Relaxed structures: AgCuAu2Sn2

Films of AgCuAu2Sn2 with (100) faces were cut to different thicknesses. Each has the bulk's composition, and bare surfaces. Indices refer to the conventional cell of the ordered crystal (Immm). On the tetragonal axes of the simpler crystal in which Cu and Ag aren't told apart, (100) is of the type {100}. The in-plane lattice was held at the bulk's, and all atoms relaxed.

The (100) surface of AgCuAu2Sn2 (Immm), 4.0 Å film, relaxed in r2SCAN (VASP):
12
Lattice="4.2196 0 0 0 13.5516 0 0 0 14.9869" pbc="T T F"
Sn 2.11 1.664 5.784
Sn 2.11 11.888 5.784
Cu 0 0 6.553
Ag 0 6.776 6.848
Au 0 2.508 7.346
Au 0 11.044 7.346
Au 2.11 4.268 7.641
Au 2.11 9.284 7.641
Ag 2.11 0 8.139
Cu 2.11 6.776 8.434
Sn 0 5.112 9.203
Sn 0 8.44 9.203

The (100) surface of AgCuAu2Sn2 (Immm), 4.0 Å film, relaxed in PBEsol (VASP):
12
Lattice="4.1869 0 0 0 13.5183 0 0 0 14.9869" pbc="T T F"
Sn 2.093 1.72 5.951
Sn 2.093 11.799 5.951
Cu 0 0 6.654
Ag 0 6.759 6.768
Au 2.093 4.297 7.434
Au 2.093 9.221 7.434
Au 0 2.462 7.553
Au 0 11.056 7.553
Ag 2.093 0 8.219
Cu 2.093 6.759 8.333
Sn 0 5.04 9.036
Sn 0 8.479 9.036

The (100) surface of AgCuAu2Sn2 (Immm), 6.0 Å film, relaxed in r2SCAN (VASP):
18
Lattice="4.2196 0 0 0 13.5516 0 0 0 16.9738" pbc="T T F"
Sn 2.11 2.087 6.447
Sn 2.11 11.464 6.447
Cu 0 0 6.616
Ag 0 6.776 6.626
Au 2.11 4.836 6.654
Au 2.11 8.715 6.654
Ag 2.11 0 8.487
Au 0 1.855 8.487
Sn 0 4.508 8.487
Cu 2.11 6.776 8.487
Sn 0 9.044 8.487
Au 0 11.697 8.487
Au 2.11 4.836 10.32
Ag 0 6.776 10.348
Au 2.11 8.715 10.32
Cu 0 0 10.357
Sn 2.11 2.087 10.527
Sn 2.11 11.464 10.527

The (100) surface of AgCuAu2Sn2 (Immm), 6.0 Å film, relaxed in PBEsol (VASP):
18
Lattice="4.1869 0 0 0 13.5183 0 0 0 16.9738" pbc="T T F"
Sn 2.093 2.096 6.475
Sn 2.093 11.422 6.475
Cu 0 0 6.634
Au 2.093 4.842 6.671
Ag 0 6.759 6.667
Au 2.093 8.677 6.671
Ag 2.093 0 8.487
Au 0 1.842 8.487
Sn 0 4.491 8.487
Cu 2.093 6.759 8.487
Sn 0 9.028 8.487
Au 0 11.677 8.487
Cu 0 0 10.339
Au 2.093 4.842 10.302
Ag 0 6.759 10.307
Au 2.093 8.677 10.302
Sn 2.093 2.096 10.498
Sn 2.093 11.422 10.498

The (100) surface of AgCuAu2Sn2 (Immm), 7.9 Å film, relaxed in r2SCAN (VASP):
24
Lattice="4.2196 0 0 0 13.5516 0 0 0 18.9607" pbc="T T F"
Sn 2.11 1.802 6.542
Ag 0 6.776 6.47
Sn 2.11 11.75 6.542
Au 2.11 4.663 6.557
Au 2.11 8.888 6.557
Cu 0 0 6.713
Cu 2.11 6.776 8.159
Sn 0 4.469 8.34
Sn 0 9.083 8.34
Au 0 1.791 8.635
Au 0 11.76 8.635
Ag 2.11 0 8.991
Ag 0 6.776 9.97
Au 2.11 4.984 10.326
Au 2.11 8.567 10.326
Sn 2.11 2.307 10.621
Sn 2.11 11.244 10.621
Cu 0 0 10.802
Cu 2.11 6.776 12.248
Au 0 2.113 12.403
Sn 0 4.974 12.419
Sn 0 8.577 12.419
Au 0 11.439 12.403
Ag 2.11 0 12.491

The (100) surface of AgCuAu2Sn2 (Immm), 7.9 Å film, relaxed in PBEsol (VASP):
24
Lattice="4.1869 0 0 0 13.5183 0 0 0 18.9607" pbc="T T F"
Ag 0 6.759 6.525
Sn 2.093 1.82 6.596
Au 2.093 4.678 6.578
Au 2.093 8.84 6.578
Sn 2.093 11.698 6.596
Cu 0 0 6.746
Cu 2.093 6.759 8.182
Sn 0 4.439 8.345
Sn 0 9.079 8.345
Au 0 1.773 8.664
Au 0 11.745 8.664
Ag 2.093 0 9.009
Ag 0 6.759 9.951
Au 2.093 4.986 10.296
Au 2.093 8.532 10.296
Sn 2.093 2.32 10.616
Sn 2.093 11.198 10.616
Cu 0 0 10.779
Cu 2.093 6.759 12.215
Ag 2.093 0 12.436
Au 0 2.081 12.383
Sn 0 4.939 12.364
Sn 0 8.579 12.364
Au 0 11.437 12.383
